Computed properties of InSc2CSn (P4/mmm)

This crystal was built from MgSc2CSn (P4/mmm) by replacing Mg by Ag, then replacing Ag by In.

We optimised the atoms and lattice with plane-wave r2SCAN in VASP, keeping the symmetry. We then ran the hybrid HSE06 (VASP) and RPA@r2SCAN (VASP) on the result. For comparison we relaxed it with PBEsol (GPAW).

Computing times, on virtual CPUs of a shared Intel Xeon server
Method | k-points | One run
r2SCAN (VASP) | 8×8×8 | not given
PBEsol (GPAW) | 8×8×8 | 3.6 min on 2 CPUs
r2SCAN-L (VASP) | 8×8×8 | not given
LAK (VASP) | 8×8×8 | not given
HSE06 (VASP) | 8×8×8 | not given
RPA@r2SCAN (VASP) | n/a | not given
One run is the wall time to compute the 5-atom cell from scratch, at fixed geometry with those k-points, plus any analysis of its bands, orbitals and charges, which differs between methods. HSE06 (VASP) takes its exact exchange from every second k-point along each axis. The RPA's time for a cell covers about twenty starts of its program, on the primitive cell and several k-meshes, which count as one run.

The formation energy's elemental references include diamond-cubic C. The RPA's numerical error is about 5 meV per atom in a crystal with a clear gap and 15 in one without, or at times three times that, so it doesn't resolve smaller differences. Optical values are for the mean permittivity over polarisations, from direct transitions, broadened by 0.1 eV or more, and lack excitons, local fields and phonons. They have a k-mesh of their own (16×16×16), which can leave them a few per cent off. Free electrons have Gaussian fillings of 0.2 eV here, and an assumed damping of 0.1 eV. In tests on known metals, the reflectance of orange or red light was typically 5 points off, but up to 30 in coloured ones such as copper and gold. In tests on known crystals, the index and extinction at 193 nm were typically 0.1 off, and at times 0.6. HSE06 tends to make a metal's bands too wide and its moments too large, so a GGA is often nearer to measurement. The density of states is a broadened average over interpolated bands, and can be 20% or more from the value at the Fermi level itself.

Property | r2SCAN | HSE06 | PBEsol | RPA@r2SCAN
Formation energy (eV/atom) | −0.423 | n/a | −0.381 | −0.379
Volume per atom (Å³) | 19.09 | n/a | 18.45 | n/a
Reflectance at 589 nm (%) | 52.2 | n/a | 52.9 | n/a
Refractive index at 589 nm | 3.28 | n/a | 3.31 | n/a
Extinction coefficient at 193 nm | 1.90 | n/a | 1.91 | n/a
Density of states at E_F (states/eV per atom) | 0.36 | 0.28 | 0.41 | n/a

It has no band gap in r2SCAN, and the states at the Fermi level are mainly Sc d. It has none in HSE06 either.

At 0 K, the machine-learned potential PET-OMAD-S finds no imaginary vibration in a supercell of 40 atoms.

{"space_group": "P4/mmm (No. 123)", "abc_angstrom": [4.585, 4.585, 4.539], "angles": [90, 90, 90], "sites": [["C", "1b", 0, 0, 0.5], ["In", "1a", 0, 0, 0], ["Sc", "2e", 0, 0.5, 0.5], ["Sn", "1c", 0.5, 0.5, 0]]}